Computed properties of YBiAl2N4 (P2/m)

YBiAl2N4 was derived from YScIn2N4 (Cmmm; itself made from ScN by substitution) by rearranging the Sc and In atoms into a pattern of space group P2/m, then replacing Sc by Bi, then replacing In by Al.

Method
VASP relaxed the cell in PBEsol, with PBE PAW potentials (N, Al, Y_sv, Bi_d), a 520 eV cutoff, Gaussian smearing of 0.1 eV.

Computing times, on virtual CPUs of a shared server
Method | k-points | One run
PBEsol (VASP) | 7×11×7 | 2.3 min on 2 CPUs
r2SCAN (VASP) | 7×11×7 | 5.3 min on 2 CPUs
One run is the wall time to compute the 8-atom cell from scratch, at fixed geometry with those k-points, plus any analysis of its bands, orbitals and charges, which differs between methods.

The density of states is a broadened average over interpolated bands, and can be 20% or more from the value at the Fermi level itself.

Properties
Property | PBEsol
Formation energy (eV/atom) | −0.707
Volume per atom (Å³) | 11.80
Density of states within 0.4 eV of E_F (states/eV per atom) | 0.06

It has no band gap in PBEsol. Local-orbital LDA in the program SIESTA disagrees on the formation energy, giving −1.114 eV/atom.

Structure
The crystal is monoclinic (P2/m). Its primitive cell in POSCAR format:
YBiAl2N4
1.0
5.6415 0 0.0973
0 3.2137 0
-1.9004 0 5.1734
N Al Y Bi
4 2 1 1
Direct
0.211 0 0.2463
0.1956 0.5 0.7275
0.8044 0.5 0.2725
0.789 0 0.7537
0 0.5 0
0 0 0.5
0.5 0.5 0.5
0.5 0 0